Relaxed structures: Nb5WCN5

One point defect at a time was put into Nb5WCN5: N vacancy (site 5 of 5); Nb vacancy (site 1 of 5). The perfect cell has 36 atoms. Its lattice was held, and the atoms relaxed.

A neutral N vacancy (site 5 of 5) in Nb5WCN5 (Cm), 36-atom cell, relaxed in r2SCAN:
35
Lattice="-2.9144 0 6.9909 6.1386 4.4445 0.0051 -6.1386 4.4445 -0.0051" pbc="T T T"
Nb 1.63 1.482 0.193
Nb 1.619 4.445 0.203
Nb 1.63 7.407 0.193
C -2.515 2.951 1.111
C 3.624 4.445 1.123
C -2.515 5.938 1.111
Nb -0.568 2.961 2.131
Nb -6.696 4.445 2.118
Nb -0.568 5.929 2.131
N 1.058 1.489 2.318
N 1.059 4.445 2.339
N 1.058 7.4 2.318
Nb 2.712 2.958 2.524
Nb -3.441 4.445 2.487
Nb 2.712 5.931 2.524
N -1.448 1.474 3.496
N -1.462 4.445 3.517
N -1.448 7.415 3.496
Nb -5.581 2.945 4.452
Nb 0.535 4.445 4.479
Nb -5.581 5.944 4.452
N 2.148 2.977 4.708
N 2.148 5.912 4.708
Nb -2.375 2.954 4.876
Nb 3.788 4.445 4.857
Nb -2.375 5.935 4.876
N -0.353 2.972 5.849
N -6.467 4.445 5.817
N -0.353 5.917 5.849
W -4.562 1.483 6.813
W -4.529 4.445 6.81
W -4.562 7.406 6.813
N -2.961 2.954 6.986
N 3.174 4.445 6.975
N -2.961 5.935 6.986

A neutral N vacancy (site 5 of 5) in Nb5WCN5 (Cm), 36-atom cell, relaxed in PBEsol:
35
Lattice="-2.8578 0 6.9478 6.0719 4.4269 0.0268 -6.0719 4.4269 -0.0268" pbc="T T T"
Nb 1.613 1.475 0.194
Nb 1.597 4.427 0.204
Nb 1.613 7.379 0.194
C -2.487 2.938 1.101
C 3.583 4.427 1.135
C -2.487 5.915 1.101
Nb -0.556 2.951 2.123
Nb -6.613 4.427 2.087
Nb -0.556 5.903 2.123
N 1.056 1.483 2.31
N 1.055 4.427 2.332
N 1.056 7.371 2.31
Nb 2.688 2.945 2.525
Nb -3.4 4.427 2.469
Nb 2.688 5.909 2.525
N -1.423 1.468 3.47
N -1.445 4.427 3.498
N -1.423 7.386 3.47
Nb -5.503 2.933 4.409
Nb -5.503 5.921 4.409
Nb 0.541 4.427 4.459
N 2.144 2.969 4.692
N 2.144 5.885 4.692
Nb -2.332 2.941 4.846
Nb 3.772 4.427 4.847
Nb -2.332 5.913 4.846
N -0.328 2.962 5.825
N -6.367 4.427 5.765
N -0.328 5.892 5.825
W -4.488 1.477 6.761
W -4.45 4.427 6.76
W -4.488 7.377 6.761
N -2.899 2.941 6.943
N -2.899 5.913 6.943
N 3.17 4.427 6.951

A neutral Nb vacancy (site 1 of 5) in Nb5WCN5 (Cm), 36-atom cell, relaxed in r2SCAN:
35
Lattice="-2.9144 0 6.9909 6.1386 4.4445 0.0051 -6.1386 4.4445 -0.0051" pbc="T T T"
Nb 1.631 1.483 0.219
Nb 1.615 4.445 0.204
Nb 1.631 7.406 0.219
C -2.528 2.926 1.096
C 3.629 4.445 1.13
C -2.528 5.964 1.096
Nb -6.639 4.445 2.111
Nb -0.627 2.976 2.161
Nb -0.627 5.913 2.161
N 1.004 1.569 2.297
N 1.046 4.445 2.327
N 1.004 7.32 2.297
Nb 2.714 2.933 2.475
Nb 2.714 5.956 2.475
N -1.432 1.481 3.511
N -1.432 7.408 3.511
N -1.374 4.445 3.595
Nb -5.549 2.974 4.437
Nb -5.549 5.915 4.437
Nb 0.568 4.445 4.477
N -3.963 1.493 4.681
N -3.963 7.397 4.681
N -3.987 4.445 4.801
Nb 3.789 4.445 4.842
Nb -2.353 2.99 4.857
Nb -2.353 5.899 4.857
N -0.355 2.954 5.829
N -6.496 4.445 5.812
N -0.355 5.935 5.829
W -4.552 1.477 6.805
W -4.633 4.445 6.847
W -4.552 7.412 6.805
N -2.977 2.968 6.982
N 3.191 4.445 6.969
N -2.977 5.921 6.982

A neutral Nb vacancy (site 1 of 5) in Nb5WCN5 (Cm), 36-atom cell, relaxed in PBEsol:
35
Lattice="-2.8578 0 6.9478 6.0719 4.4269 0.0268 -6.0719 4.4269 -0.0268" pbc="T T T"
Nb 1.611 1.474 0.222
Nb 1.597 4.427 0.206
Nb 1.611 7.38 0.222
C -2.501 2.92 1.089
C 3.592 4.427 1.14
C -2.501 5.934 1.089
Nb -0.612 2.965 2.15
Nb -6.558 4.427 2.078
Nb -0.612 5.889 2.15
N 1.005 1.558 2.293
N 1.042 4.427 2.32
N 1.005 7.296 2.293
Nb 2.693 2.919 2.482
Nb 2.693 5.934 2.482
N -1.404 1.472 3.488
N -1.404 7.382 3.488
N -1.353 4.427 3.565
Nb -5.471 2.961 4.396
Nb -5.471 5.893 4.396
Nb 0.578 4.427 4.458
N -3.903 1.484 4.647
N -3.903 7.37 4.647
Nb -2.31 2.975 4.819
N -3.924 4.427 4.756
Nb 3.767 4.427 4.834
Nb -2.31 5.878 4.819
N -0.33 2.943 5.801
N -6.408 4.427 5.76
N -0.33 5.911 5.801
W -4.479 1.472 6.754
W -4.558 4.427 6.795
W -4.479 7.382 6.754
N -2.918 2.959 6.939
N 3.182 4.427 6.946
N -2.918 5.895 6.939
